Crystal record: MoCrSn4 (P6222)

The starting structure is that of MoSn2 (P6222), with the Mo on one of its sites replaced by Cr.

Method
VASP relaxed the atoms and the lattice in PBE, with PBE PAW potentials (Cr_pv, Mo_pv, Sn_d), a 520 eV cutoff, Gaussian smearing of 0.1 eV and 6×6×2 k-points along the computed cell's own vectors. The spins are collinear and spin–orbit coupling is left out, so no moment has an orbital part. An atom's moment is the part within a sphere round it, so the atoms' moments needn't add up to the cell's. In a test, such moments on V to Ni lay typically 0.2 to 0.4 μB from measured ordered moments. In a test, a search of spin orders like the one below ended with antiparallel spins for three in four known antiferromagnets, and with parallel ones for seven in eight ferromagnets.

Computing times, on virtual CPUs of a shared Intel Xeon server
Method | k-points | Work | Runs | Total CPU time
PBE (VASP) | 6×6×2 | 1 cell of 18 atoms, relaxed | 7 | 18 h
A total includes any relaxation, mostly from another method's geometry, and further runs for band edges, spin states, other properties or references, whose cells and meshes can differ.

The PBE formation energy is against the pure elements, each relaxed by the same method, and has no fitted corrections. In a test on known compounds, such values lay typically 0.05 eV per atom from measured enthalpies, and over 0.18 in one case of ten.

Results
Net spin moment of the 18-atom cell: PBE gives 1.27 μB
Formation energy: PBE gives 0.083 eV/atom
Volume: PBE gives 20.59 Å³ per atom

In PBE the state given has antiparallel spins that don't cancel, and no gap or one of under 0.1 eV. Its spins started with sizes of 3 μB on Cr. The crystal was first relaxed from a start with parallel spins, and one other pattern of signs was then tried at that geometry. That lay 14 meV per atom of Cr below the first state, so it was relaxed in its turn and is the one given. The first had no atom with a moment of 0.1 μB or more, with a net moment of 0.02 μB for this cell. An order that wasn't tried may lie lower. The relaxation kept the symmetry of the atoms and their starting spins. Any distortions of under 0.02 Å were then averaged out.

As the formation energy is positive, the crystal is unstable against its elements in this method.

Structure
The crystal is hexagonal (P6222). Its 18-atom cell in fractional coordinates:
a, b, c = 5.507, 5.507, 14.108 Å; α, β, γ = 90°, 90°, 120°
Cr 0 0 0
Cr 0 0 0.3333
Cr 0 0 0.6667
Mo 0.5 0 0
Mo 0.5 0.5 0.3333
Mo 0 0.5 0.6667
Sn 0.5 0 0.3931
Sn 0.5 0.5 0.7265
Sn 0 0.5 0.0598
Sn 0.5 0 0.6069
Sn 0.5 0.5 0.9402
Sn 0 0.5 0.2735
Sn 0.1647 0.3294 0.5
Sn 0.8353 0.1647 0.8333
Sn 0.3294 0.1647 0.1667
Sn 0.6706 0.8353 0.1667
Sn 0.1647 0.8353 0.8333
Sn 0.8353 0.6706 0.5

Spin moments in μB, in the same order of atoms:
PBE: 1.66 1.66 −1.77 −0.19 −0.19 0.20 −0.02 0.03 −0.03 0.03 −0.02 −0.03 0.00 0.00 −0.04 −0.04 0.00 0.00